Crystal record: VSiSb (P4/nmm)

This crystal was modelled from NbSiSb (P4/nmm) by replacing Nb by V.

How was it computed?
r2SCAN: meta-GGA DFT (our DFT code), gave the structure
PBEsol: plane-wave DFT (our DFT code), relaxed for itself

Computing times, on virtual CPUs of a shared AMD EPYC server
Method | k-points | One run
r2SCAN (our DFT code) | 11×11×5 | 33 s on 1 CPU
PBEsol (our DFT code) | 11×11×5 | 27 s on 1 CPU
SCAN (VASP) | 11×11×5 | not given
mBEEF (VASP) | 11×11×5 | not given
HSE06 (our DFT code) | 9×9×4 | 1.8 min on 4 CPUs
One run is the wall time to compute the 6-atom cell from scratch, at fixed geometry with those k-points, plus any analysis of its bands, orbitals and charges, which differs between methods.

The plasma energy is the unscreened one, from the bands' slopes on the Fermi surface, which was sampled on a fine grid of its own, and not on the k-mesh. It is not the plasmon's energy, which is shifted by transitions between bands. Among metals that have been measured, Drude fits to optical data mostly come within 10% of such values for simple and noble metals. They are up to about 40% lower for transition metals and their compounds, and lower still for strongly correlated ones. The mean over directions is a root mean square. The product ρλ of resistivity and mean free path follows from the Fermi surface alone, which was sampled on a fine grid of its own, and not on the k-mesh. It assumes one mean free path λ for all electrons, and gives neither ρ nor λ by itself. The smaller it is, the less resistivity a thin film's or wire's surfaces add. As a guide to real films it is rough: among metals that have been measured, fits to resistivity against thickness match it for some, and are larger for most, at times tenfold. The mean over directions is a harmonic one, and can be far from the value in any one direction: here the values in the basal plane and along c differ by a factor of up to 1.6.

Where are the atoms?
The crystal is tetragonal (P4/nmm). Its primitive cell in extended XYZ format, in Å:
6
Lattice="3.5424 0 0 0 3.5424 0 0 0 7.8047" pbc="T T T"
Si 0 0 0
Si 1.771 1.771 0
V 1.771 0 1.843
V 0 1.771 5.962
Sb 1.771 0 4.865
Sb 0 1.771 2.939

What does the calculation predict?
Property | Method and value
Formation energy (eV/atom) | r2SCAN gives −0.293, PBEsol gives −0.377
Volume per atom (Å³) | r2SCAN gives 16.32, PBEsol gives 16.02
Drude plasma energy (mean over directions), in eV | r2SCAN gives 1.90, PBEsol gives 1.97
Resistivity times mean free path, ρλ (mean over directions), in 10⁻¹⁶ Ω m² | r2SCAN gives 51.6, PBEsol gives 44.2

It has no band gap in r2SCAN, and the states at the Fermi level are mainly V d. It has none in HSE06 either.

What is known of its stability?
At 0 K, r2SCAN finds no imaginary vibration in a supercell of 192 atoms.